Relaxed structures: Ca4IrO6

In Ca4IrO6, one Ca atom in 16 (8-fold site) was replaced by Sr, Y or In. All runs used one cell of 44 atoms, in which the atoms and the lattice relaxed.

Sr substituting for Ca (8-fold site) in Ca4IrO6 (R-3c), 1 in 16, spin-polarized, relaxed in r2SCAN:
{"group": "C2", "cell": {"a": 15.781, "b": 9.409, "c": 9.229, "beta": 124.39}, "sites": [["Ca", "2a", 0, 0.513, 0], ["Ca", "2a", 0, 0.8713, 0], ["Ca", "2b", 0, 0.3747, 0.5], ["Ca", "4c", 0.0695, 0.693, 0.3886], ["Ca", "4c", 0.0699, 0.1931, 0.8926], ["Ca", "4c", 0.1804, 0.0566, 0.358], ["Ca", "4c", 0.1806, 0.5561, 0.8607], ["Ca", "4c", 0.2488, 0.7366, 0.2487], ["Ca", "4c", 0.2491, 0.3766, 0.2477], ["Ir", "4c", 0.1258, 0.3763, 0.375], ["Ir", "4c", 0.1264, 0.8742, 0.8786], ["O", "4c", 0.0214, 0.938, 0.257], ["O", "4c", 0.0222, 0.4355, 0.7648], ["O", "4c", 0.0871, 0.6974, 0.9548], ["O", "4c", 0.0911, 0.2017, 0.4589], ["O", "4c", 0.0984, 0.2624, 0.1638], ["O", "4c", 0.0988, 0.7614, 0.6664], ["O", "4c", 0.1514, 0.4898, 0.5841], ["O", "4c", 0.1533, 0.9854, 0.0894], ["O", "4c", 0.1616, 0.5524, 0.2919], ["O", "4c", 0.1683, 0.0515, 0.8065], ["O", "4c", 0.2263, 0.8159, 0.4854], ["O", "4c", 0.2267, 0.3123, 0.9839], ["Sr", "2b", 0, 0.0084, 0.5]]}

Sr substituting for Ca (8-fold site) in Ca4IrO6 (R-3c), 1 in 16, spin-polarized, relaxed in PBEsol:
{"group": "C2", "cell": {"a": 15.733, "b": 9.28, "c": 9.188, "beta": 124.21}, "sites": [["Ca", "2a", 0, 0.5133, 0], ["Ca", "2a", 0, 0.8729, 0], ["Ca", "2b", 0, 0.3761, 0.5], ["Ca", "4c", 0.0696, 0.6936, 0.3875], ["Ca", "4c", 0.07, 0.1939, 0.8917], ["Ca", "4c", 0.1803, 0.0557, 0.359], ["Ca", "4c", 0.1805, 0.5554, 0.8619], ["Ca", "4c", 0.249, 0.7364, 0.2488], ["Ca", "4c", 0.2492, 0.375, 0.2479], ["Ir", "4c", 0.1258, 0.3764, 0.375], ["Ir", "4c", 0.1264, 0.8743, 0.8786], ["O", "4c", 0.0219, 0.9399, 0.2568], ["O", "4c", 0.0227, 0.438, 0.764], ["O", "4c", 0.0883, 0.6976, 0.9577], ["O", "4c", 0.0921, 0.2016, 0.4613], ["O", "4c", 0.0971, 0.2639, 0.163], ["O", "4c", 0.0978, 0.7622, 0.6658], ["O", "4c", 0.1527, 0.4885, 0.5851], ["O", "4c", 0.1543, 0.9847, 0.0902], ["O", "4c", 0.1604, 0.5525, 0.2892], ["O", "4c", 0.1671, 0.0513, 0.8035], ["O", "4c", 0.2258, 0.8136, 0.486], ["O", "4c", 0.2261, 0.3103, 0.9846], ["Sr", "2b", 0, 0.0087, 0.5]]}

Y substituting for Ca (8-fold site) in Ca4IrO6 (R-3c), 1 in 16, spin-polarized, relaxed in r2SCAN:
{"group": "C2", "cell": {"a": 15.81, "b": 9.375, "c": 9.123, "beta": 124.43}, "sites": [["Ca", "2a", 0, 0.5158, 0], ["Ca", "2a", 0, 0.8755, 0], ["Ca", "2b", 0, 0.3784, 0.5], ["Ca", "4c", 0.0687, 0.6933, 0.385], ["Ca", "4c", 0.0691, 0.195, 0.8888], ["Ca", "4c", 0.182, 0.5557, 0.8637], ["Ca", "4c", 0.1826, 0.0558, 0.3634], ["Ca", "4c", 0.2486, 0.3743, 0.2492], ["Ca", "4c", 0.2498, 0.2363, 0.7504], ["Ir", "4c", 0.124, 0.3741, 0.3753], ["Ir", "4c", 0.1246, 0.875, 0.8731], ["O", "4c", 0.0229, 0.4409, 0.7657], ["O", "4c", 0.0257, 0.938, 0.274], ["O", "4c", 0.0822, 0.1966, 0.4557], ["O", "4c", 0.0889, 0.6991, 0.9605], ["O", "4c", 0.0958, 0.768, 0.6568], ["O", "4c", 0.0969, 0.2605, 0.1642], ["O", "4c", 0.1517, 0.9882, 0.0855], ["O", "4c", 0.1526, 0.4884, 0.5878], ["O", "4c", 0.1562, 0.0509, 0.777], ["O", "4c", 0.1634, 0.5491, 0.2947], ["O", "4c", 0.2259, 0.3101, 0.9844], ["O", "4c", 0.2289, 0.8086, 0.4848], ["Y", "2b", 0, 0.0143, 0.5]]}

Y substituting for Ca (8-fold site) in Ca4IrO6 (R-3c), 1 in 16, spin-polarized, relaxed in PBEsol:
{"group": "C2", "cell": {"a": 15.74, "b": 9.228, "c": 9.105, "beta": 124.16}, "sites": [["Ca", "2a", 0, 0.5141, 0], ["Ca", "2a", 0, 0.8765, 0], ["Ca", "2b", 0, 0.3776, 0.5], ["Ca", "4c", 0.0696, 0.1961, 0.8898], ["Ca", "4c", 0.0698, 0.692, 0.3867], ["Ca", "4c", 0.1803, 0.5561, 0.8604], ["Ca", "4c", 0.1825, 0.0556, 0.363], ["Ca", "4c", 0.2489, 0.3743, 0.2499], ["Ca", "4c", 0.2496, 0.7383, 0.2494], ["Ir", "4c", 0.124, 0.3732, 0.3751], ["Ir", "4c", 0.1246, 0.8758, 0.8733], ["O", "4c", 0.0237, 0.4411, 0.7651], ["O", "4c", 0.0249, 0.9385, 0.2719], ["O", "4c", 0.0841, 0.1948, 0.4576], ["O", "4c", 0.0897, 0.699, 0.9614], ["O", "4c", 0.0948, 0.7699, 0.6548], ["O", "4c", 0.0962, 0.2614, 0.1622], ["O", "4c", 0.1529, 0.9874, 0.0878], ["O", "4c", 0.1532, 0.4865, 0.5894], ["O", "4c", 0.1552, 0.0524, 0.7767], ["O", "4c", 0.1616, 0.5495, 0.2921], ["O", "4c", 0.2268, 0.3107, 0.986], ["O", "4c", 0.2279, 0.8076, 0.4854], ["Y", "2b", 0, 0.0114, 0.5]]}

In substituting for Ca (8-fold site) in Ca4IrO6 (R-3c), 1 in 16, spin-polarized, relaxed in r2SCAN:
{"group": "C2", "cell": {"a": 15.757, "b": 9.479, "c": 9.072, "beta": 124.49}, "sites": [["Ca", "2a", 0, 0.5196, 0], ["Ca", "2a", 0, 0.8776, 0], ["Ca", "2b", 0, 0.3812, 0.5], ["Ca", "4c", 0.0679, 0.6946, 0.3884], ["Ca", "4c", 0.068, 0.1968, 0.8872], ["Ca", "4c", 0.1819, 0.5541, 0.8621], ["Ca", "4c", 0.1832, 0.0567, 0.3663], ["Ca", "4c", 0.2487, 0.8715, 0.748], ["Ca", "4c", 0.25, 0.2348, 0.7478], ["In", "2b", 0, 0.0339, 0.5], ["Ir", "4c", 0.1239, 0.8725, 0.8721], ["Ir", "4c", 0.1247, 0.3761, 0.3743], ["O", "4c", 0.023, 0.4428, 0.7677], ["O", "4c", 0.0243, 0.9385, 0.2836], ["O", "4c", 0.0841, 0.2012, 0.4569], ["O", "4c", 0.09, 0.7015, 0.9665], ["O", "4c", 0.098, 0.2605, 0.165], ["O", "4c", 0.099, 0.7531, 0.6677], ["O", "4c", 0.1475, 0.0441, 0.7601], ["O", "4c", 0.1492, 0.9926, 0.0802], ["O", "4c", 0.1534, 0.489, 0.5873], ["O", "4c", 0.166, 0.5486, 0.2958], ["O", "4c", 0.2259, 0.3059, 0.98], ["O", "4c", 0.2275, 0.8092, 0.4828]]}

In substituting for Ca (8-fold site) in Ca4IrO6 (R-3c), 1 in 16, spin-polarized, relaxed in PBEsol:
{"group": "C2", "cell": {"a": 15.685, "b": 9.285, "c": 9.09, "beta": 124.01}, "sites": [["Ca", "2a", 0, 0.5161, 0], ["Ca", "2a", 0, 0.8761, 0], ["Ca", "2b", 0, 0.3784, 0.5], ["Ca", "4c", 0.0692, 0.6952, 0.3908], ["Ca", "4c", 0.0692, 0.1961, 0.8894], ["Ca", "4c", 0.1798, 0.5542, 0.8589], ["Ca", "4c", 0.1825, 0.0568, 0.3645], ["Ca", "4c", 0.2489, 0.8732, 0.7486], ["Ca", "4c", 0.2492, 0.7383, 0.2513], ["In", "2b", 0, 0.0265, 0.5], ["Ir", "4c", 0.1246, 0.8729, 0.8744], ["Ir", "4c", 0.1248, 0.376, 0.3744], ["O", "4c", 0.023, 0.9391, 0.2754], ["O", "4c", 0.0233, 0.4414, 0.7655], ["O", "4c", 0.0893, 0.1994, 0.4625], ["O", "4c", 0.0923, 0.6987, 0.9693], ["O", "4c", 0.0968, 0.2628, 0.1627], ["O", "4c", 0.0972, 0.7578, 0.6652], ["O", "4c", 0.1462, 0.0462, 0.7612], ["O", "4c", 0.1516, 0.9896, 0.0855], ["O", "4c", 0.1537, 0.4876, 0.5885], ["O", "4c", 0.163, 0.5507, 0.293], ["O", "4c", 0.2262, 0.3055, 0.9827], ["O", "4c", 0.2268, 0.8101, 0.4851]]}
